Relaxed structures: Au4Ga

In Au4Ga, every Au atom was replaced by Cu or Ag. Each began in the structure of Au4Ga, and the atoms and the lattice relaxed within its symmetry.

Au4Ga (I-42m), unstable to distortion according to a learned potential, relaxed in BEEF-vdW (VASP):
{"group": "I-42m", "cell": {"a": 5.983, "c": 5.629}, "sites": [["Au", "8i", 0.2033, 0.2033, 0.6459], ["Ga", "2a", 0, 0, 0]]}

Cu4Ga (I-42m), unstable to distortion according to a learned potential, relaxed in r2SCAN (VASP):
{"group": "I-42m", "cell": {"a": 4.816, "c": 5.924}, "sites": [["Cu", "8i", 0.182, 0.182, 0.6581], ["Ga", "2a", 0, 0, 0]]}

Cu4Ga (I-42m), unstable to distortion according to a learned potential, relaxed in PBEsol (VASP):
{"group": "I-42m", "cell": {"a": 4.768, "c": 5.956}, "sites": [["Cu", "8i", 0.1817, 0.1817, 0.6588], ["Ga", "2a", 0, 0, 0]]}

Cu4Ga (I-42m), unstable to distortion according to a learned potential, relaxed in BEEF-vdW (VASP):
{"group": "I-42m", "cell": {"a": 4.904, "c": 6.125}, "sites": [["Cu", "8i", 0.1816, 0.1816, 0.659], ["Ga", "2a", 0, 0, 0]]}

Ag4Ga (I-42m), unstable to distortion according to a learned potential, relaxed in PBEsol (VASP):
{"group": "I-42m", "cell": {"a": 5.44, "c": 6.068}, "sites": [["Ag", "8i", 0.193, 0.193, 0.6578], ["Ga", "2a", 0, 0, 0]]}

Ag4Ga (I-42m), unstable to distortion according to a learned potential, relaxed in BEEF-vdW (VASP):
{"group": "I-42m", "cell": {"a": 5.678, "c": 6.222}, "sites": [["Ag", "8i", 0.1944, 0.1944, 0.6573], ["Ga", "2a", 0, 0, 0]]}
